Relaxed structures: MoCo3

In MoCo3, one Mo atom in 6 was replaced by Cd or In. All runs used one cell of 24 atoms, in which the atoms and the lattice relaxed.

MoCo3 (P63/mmc), spin-polarized, relaxed in r2SCAN+rVV10:
{"group": "P6_3/mmc", "cell": {"a": 5.034, "c": 4.098}, "sites": [["Co", "6h", 0.1629, 0.3259, 0.75], ["Mo", "2c", "1/3", "2/3", 0.25]]}

Cd substituting for Mo in MoCo3 (P63/mmc), 1 in 6, spin-polarized, relaxed in r2SCAN:
{"group": "R32", "cell": {"a": 8.791, "c": 12.505}, "sites": [["Cd", "3a", 0, 0, 0], ["Co", "9d", 0, 0.5036, 0], ["Co", "9e", 0, 0.8298, 0.5], ["Co", "18f", 0, 0.8297, 0.169], ["Co", "18f", 0.0085, 0.5089, 0.3342], ["Mo", "6c", 0, 0, 0.3399], ["Mo", "9e", 0, 0.3305, 0.5]]}

Cd substituting for Mo in MoCo3 (P63/mmc), 1 in 6, spin-polarized, relaxed in PBEsol:
{"group": "R32", "cell": {"a": 8.757, "c": 12.163}, "sites": [["Cd", "3b", 0, 0, 0.5], ["Co", "9d", 0, 0.8288, 0], ["Co", "9e", 0, 0.5056, 0.5], ["Co", "18f", 0.0009, 0.8244, 0.6701], ["Co", "18f", 0.0062, 0.5085, 0.8328], ["Mo", "6c", 0, 0, 0.1688], ["Mo", "9d", 0, 0.3334, 0]]}

Cd substituting for Mo in MoCo3 (P63/mmc), 1 in 6, spin-polarized, relaxed in r2SCAN+rVV10:
{"group": "R32", "cell": {"a": 8.768, "c": 12.454}, "sites": [["Cd", "3b", 0, 0, 0.5], ["Co", "9d", 0, 0.8297, 0], ["Co", "9e", 0, 0.5038, 0.5], ["Co", "18f", 0.0001, 0.8298, 0.6689], ["Co", "18f", 0.0081, 0.5088, 0.8342], ["Mo", "6c", 0, 0, 0.1605], ["Mo", "9d", 0, 0.3307, 0]]}

In substituting for Mo in MoCo3 (P63/mmc), 1 in 6, spin-polarized, relaxed in r2SCAN:
{"group": "R32", "cell": {"a": 8.81, "c": 12.288}, "sites": [["Co", "9d", 0, 0.5046, 0], ["Co", "9e", 0, 0.8298, 0.5], ["Co", "18f", 0.0007, 0.8261, 0.1705], ["Co", "18f", 0.0066, 0.508, 0.3327], ["In", "3a", 0, 0, 0], ["Mo", "6c", 0, 0, 0.3322], ["Mo", "9e", 0, 0.3328, 0.5]]}

In substituting for Mo in MoCo3 (P63/mmc), 1 in 6, spin-polarized, relaxed in PBEsol:
{"group": "R32", "cell": {"a": 8.76, "c": 12.168}, "sites": [["Co", "9d", 0, 0.5054, 0], ["Co", "9e", 0, 0.8287, 0.5], ["Co", "18f", 0.0007, 0.8243, 0.1701], ["Co", "18f", 0.0065, 0.5084, 0.3327], ["In", "3a", 0, 0, 0], ["Mo", "6c", 0, 0, 0.3315], ["Mo", "9e", 0, 0.333, 0.5]]}

In substituting for Mo in MoCo3 (P63/mmc), 1 in 6, spin-polarized, relaxed in r2SCAN+rVV10:
{"group": "R32", "cell": {"a": 8.784, "c": 12.244}, "sites": [["Co", "9d", 0, 0.8298, 0], ["Co", "9e", 0, 0.5047, 0.5], ["Co", "18f", 0.0007, 0.8259, 0.6704], ["Co", "18f", 0.0064, 0.508, 0.8327], ["In", "3b", 0, 0, 0.5], ["Mo", "6c", 0, 0, 0.1679], ["Mo", "9d", 0, 0.3329, 0]]}
